Tetragonal AgLi2PS4 from first principles

This crystal was modelled from AgCu2PS4 (I-42m) by replacing Cu by Li.

Method
Structure relaxed by r2SCAN in our DFT code. Also run on that structure: the hybrid HSE06 (our DFT code) and AM05+SOC (VASP). Relaxed separately: PBEsol (our DFT code).

Computing times, on virtual CPUs of a shared AMD EPYC server
Method | k-points | One run
r2SCAN (our DFT code) | 7×7×7 | 48 s on 1 CPU
PBEsol (our DFT code) | 7×7×7 | 26 s on 1 CPU
AM05+SOC (VASP) | 7×7×7 | not given
HSE06 (our DFT code) | 4×4×4 | 55 s on 1 CPU
One run is the wall time to compute the 8-atom cell from scratch, at fixed geometry with those k-points, plus any analysis of its bands, orbitals and charges, which differs between methods.

The formation energy's elemental references include orthorhombic P and the S8 molecule.

Properties
Band gap (eV): r2SCAN gives 2.46, HSE06 gives 3.24, PBEsol gives 1.96, AM05+SOC gives 2.10
Formation energy (eV/atom): r2SCAN gives −0.830, PBEsol gives −0.711
Volume per atom (Å³): r2SCAN gives 19.89, PBEsol gives 19.35
Mean static permittivity: r2SCAN gives 7.4, PBEsol gives 7.9
Bulk modulus (GPa): PBEsol gives 43
Harmonic-mean electron mass (m_e): r2SCAN gives 0.677, PBEsol gives 0.585
Harmonic-mean hole mass (m_e): r2SCAN gives 1.05, PBEsol gives 1.06

In r2SCAN the gap is indirect; the valence edge is mainly S p and Ag d; the conduction edge is mainly S p and P s.

Stability
At 0 K, r2SCAN finds no imaginary vibration at the zone centre.

Structure
The crystal is tetragonal (I-42m). Its primitive cell in POSCAR format:
AgLi2PS4
1.0
-2.7961 2.7961 5.0879
2.7961 -2.7961 5.0879
2.7961 2.7961 -5.0879
P S Li Ag
1 4 2 1
Direct
0.5 0.5 0
0.1711 0.5901 0
0.4099 0.4099 0.581
0.5901 0.1711 0
0.8289 0.8289 0.419
0.25 0.75 0.5
0.75 0.25 0.5
0 0 0

Li has 4 S at 2.40 Å; Ag has 4 S at 2.60 Å; P has 4 S at 2.05 Å.